Computed properties of Mn2CuSnS4 (I-42m)

This crystal was derived from Mn2AgSnSe4 (I-42m) by replacing Se by S, then replacing Ag by Cu.

PBEsol: plane-wave DFT (GPAW), gave the structure
MACE-MPA-0: machine-learned potential, relaxed for itself

Computing times, on virtual CPUs of a shared Intel Xeon server
Method | k-points | One run
PBEsol (GPAW) | 10×10×10 | 6.3 min on 8 CPUs
r2SCAN (VASP) | 10×10×10 | not given
MACE-MPA-0 | n/a | under 1 s on 1 CPU
PBEsol+DMFT (w2dynamics) | 6×6×6 | not given
One run is the wall time to compute the 8-atom cell from scratch, at fixed geometry with those k-points, plus any analysis of its bands, orbitals and charges, which differs between methods. DMFT's k-points and times are for primitive cells, which can have fewer atoms, and one run covers its bands and all the iterations of its loop.

The formation energy's elemental references include antiferromagnetic fcc Mn and the S8 molecule. The density of states is a broadened average over interpolated bands, and can be 20% or more from the value at the Fermi level itself. Bulk Mn2CuSnS4 was computed with one antiparallel order, which can lower its symmetry. At its relaxed geometry under PBEsol, the parallel order ends about 180 meV per magnetic atom higher, and no other order was tried.

data_Mn2CuSnS4
_symmetry_space_group_name_H-M 'I-42m'
_symmetry_Int_Tables_number 121
_cell_length_a 5.429
_cell_length_b 5.429
_cell_length_c 11.071
_cell_angle_alpha 90
_cell_angle_beta 90
_cell_angle_gamma 90
loop_
_atom_site_label
_atom_site_fract_x
_atom_site_fract_y
_atom_site_fract_z
Mn1 0 0.5 0.25
S1 0.2749 0.2749 0.3664
Cu1 0 0 0
Sn1 0 0 0.5

At 0 K, MACE-MPA-0 finds no imaginary vibration in a supercell of 64 atoms.

Property | Method and value
Formation energy (eV/atom) | PBEsol gives −0.403, MACE-MPA-0 gives −0.447
Volume per atom (Å³) | PBEsol gives 20.40, MACE-MPA-0 gives 22.18
Bulk modulus (GPa) | MACE-MPA-0 gives 48
Density of states at E_F (states/eV per atom) | PBEsol gives 0.50

It has no band gap in PBEsol, and the states at the Fermi level are mainly Mn d and S p. Dynamical mean-field theory (PBEsol+DMFT in w2dynamics; U = 6 eV and J = 0.76 eV on Mn d; a static U of 3 eV on S p) describes the paramagnet at 600 K. Such results depend on U and J, and some true Mott insulators stay metals. The paramagnet is a bad metal with frozen moments, and no quasiparticles at the Fermi level. It has unscreened d moments of up to 4.2 μB.